Relaxed structures: WMoC

In WMoC, every Mo atom was replaced by Ti, Nb or Ta. Each began in the structure of WMoC, and the atoms and the lattice relaxed within its symmetry.

WNbC (R3m), unstable to distortion according to a learned potential, relaxed in PBE (VASP):
{"group": "R3m", "cell": {"a": 3.063, "c": 14.837}, "sites": [["C", "3a", 0, 0, 0.003], ["Nb", "3a", 0, 0, 0.2483], ["W", "3a", 0, 0, 0.7487]]}

WNbC (R3m), unstable to distortion according to a learned potential, relaxed in r2SCAN (our DFT code):
{"group": "R3m", "cell": {"a": 3.047, "c": 14.805}, "sites": [["C", "3a", 0, 0, 0.9973], ["Nb", "3a", 0, 0, 0.7515], ["W", "3a", 0, 0, 0.2512]]}

WTaC (R3m), relaxed in PBE (VASP):
{"group": "R3m", "cell": {"a": 3.054, "c": 14.78}, "sites": [["C", "3a", 0, 0, 0.9979], ["Ta", "3a", 0, 0, 0.7515], ["W", "3a", 0, 0, 0.2506]]}

WTaC (R3m), relaxed in r2SCAN (our DFT code):
{"group": "R3m", "cell": {"a": 3.04, "c": 14.753}, "sites": [["C", "3a", 0, 0, 0.998], ["Ta", "3a", 0, 0, 0.7515], ["W", "3a", 0, 0, 0.2505]]}

WNbC (R3m), held on the lattice of WMoC, relaxed in PBE (VASP):
{"group": "R3m", "cell": {"a": 2.98, "c": 14.587}, "sites": [["C", "3a", 0, 0, 0.9975], ["Nb", "3a", 0, 0, 0.7529], ["W", "3a", 0, 0, 0.2496]]}

WNbC (R3m), held on the lattice of WMoC, relaxed in r2SCAN (our DFT code):
{"group": "R3m", "cell": {"a": 2.967, "c": 14.594}, "sites": [["C", "3a", 0, 0, 0.9977], ["Nb", "3a", 0, 0, 0.7526], ["W", "3a", 0, 0, 0.2497]]}
